Au2Cu7Sn3 (P3m1)

This crystal was derived from Ni2Cu7Sn3 (P3m1; itself made from Cu3Sn by substitution) by replacing Ni by Au.

How was it computed?
The geometry is from PBEsol (Quantum ESPRESSO, 60 Ry cutoff) under symmetry constraints. Values from the machine-learned potential SevenNet-0 follow a separate relaxation.

Computing times, on virtual CPUs of a shared Intel Xeon server
Method | k-points | One run
PBEsol (Quantum ESPRESSO) | 9×9×3 | 4.5 min on 16 CPUs
r2SCAN (VASP) | 9×9×3 | not given
TM (VASP) | 9×9×3 | not given
SevenNet-0 | n/a | under 1 s on 1 CPU
One run is the wall time to compute the 12-atom cell from scratch, at fixed geometry with those k-points, plus any analysis of its bands, orbitals and charges, which differs between methods.

An atom moved by 0.9 Å as the cell relaxed, so its bonds may not be those that it was built with. The cell's proportions changed by 23% as it relaxed. The density of states is a broadened average over interpolated bands, and can be 20% or more from the value at the Fermi level itself.

What does the calculation predict?
Method | Formation energy (eV/atom) | Volume per atom (Å³) | Bulk modulus (GPa) | Density of states within 0.4 eV of E_F (states/eV per atom)
PBEsol | 0.037 | 15.89 | n/a | 0.34
SevenNet-0 | 0.020 | 16.57 | 89 | n/a

It has no band gap in PBEsol.

What is known of its stability?
At 0 K, SevenNet-0 finds a vibration that is very soft or unstable. In PBEsol it is unstable against its elements.

Where are the atoms?
The crystal is trigonal (P3m1). Its primitive cell in extended XYZ format, in Å:
12
Lattice="4.17 0 0 -2.085 3.6113 0 0 0 12.66" pbc="T T T"
Au 2.085 1.204 5.532
Au 0 2.408 1.215
Cu 0 2.408 11.078
Cu 0 0 9.731
Cu 2.085 1.204 10.882
Cu 0 0 7.149
Cu 0 2.408 6.761
Cu 2.085 1.204 2.792
Cu 0 0 2.39
Sn 0 0 12.362
Sn 2.085 1.204 8.347
Sn 0 2.408 4.049